Relaxed structures: GaAs

In GaAs, one Ga atom in 16 was replaced by Ti, V or Re. All runs used one cell of 32 atoms, in which the atoms and the lattice relaxed.

Ti substituting for Ga in GaAs (F-43m), 1 in 16, spin-polarized, relaxed in r2SCAN (VASP):
{"group": "I-43m", "cell": {"a": 11.368}, "sites": [["As", "8c", 0.1272, 0.1272, 0.8728], ["As", "24g", 0.1243, 0.1243, 0.3747], ["Ga", "6b", 0, 0, 0.5], ["Ga", "24g", 0.0006, 0.2513, 0.7487], ["Ti", "2a", 0, 0, 0]]}

Ti substituting for Ga in GaAs (F-43m), 1 in 16, spin-polarized, relaxed in PBEsol (VASP):
{"group": "I-43m", "cell": {"a": 11.352}, "sites": [["As", "8c", 0.1263, 0.1263, 0.8737], ["As", "24g", 0.1244, 0.1244, 0.3747], ["Ga", "6b", 0, 0, 0.5], ["Ga", "24g", 0.0004, 0.2512, 0.7488], ["Ti", "2a", 0, 0, 0]]}

V substituting for Ga in GaAs (F-43m), 1 in 16, spin-polarized, relaxed in r2SCAN (VASP):
{"group": "I-43m", "cell": {"a": 11.349}, "sites": [["As", "8c", 0.1254, 0.1254, 0.8746], ["As", "24g", 0.1246, 0.1246, 0.3748], ["Ga", "6b", 0, 0, 0.5], ["Ga", "24g", 0.0005, 0.2506, 0.7494], ["V", "2a", 0, 0, 0]]}

V substituting for Ga in GaAs (F-43m), 1 in 16, spin-polarized, relaxed in PBEsol (VASP):
{"group": "I-43m", "cell": {"a": 11.326}, "sites": [["As", "8c", 0.1239, 0.1239, 0.8761], ["As", "24g", 0.1248, 0.1248, 0.3748], ["Ga", "6b", 0, 0, 0.5], ["Ga", "24g", 0.0004, 0.2502, 0.7498], ["V", "2a", 0, 0, 0]]}

Re substituting for Ga in GaAs (F-43m), 1 in 16, relaxed in r2SCAN (VASP):
{"group": "I-43m", "cell": {"a": 11.337}, "sites": [["As", "8c", 0.122, 0.122, 0.878], ["As", "24g", 0.1247, 0.3747, 0.6253], ["Ga", "6b", 0, 0, 0.5], ["Ga", "24g", 0.0008, 0.25, 0.25], ["Re", "2a", 0, 0, 0]]}

Re substituting for Ga in GaAs (F-43m), 1 in 16, relaxed in PBEsol (VASP):
{"group": "I-43m", "cell": {"a": 11.322}, "sites": [["As", "8c", 0.1214, 0.1214, 0.8786], ["As", "24g", 0.1247, 0.3747, 0.6253], ["Ga", "6b", 0, 0, 0.5], ["Ga", "24g", 0.0007, 0.2499, 0.2499], ["Re", "2a", 0, 0, 0]]}
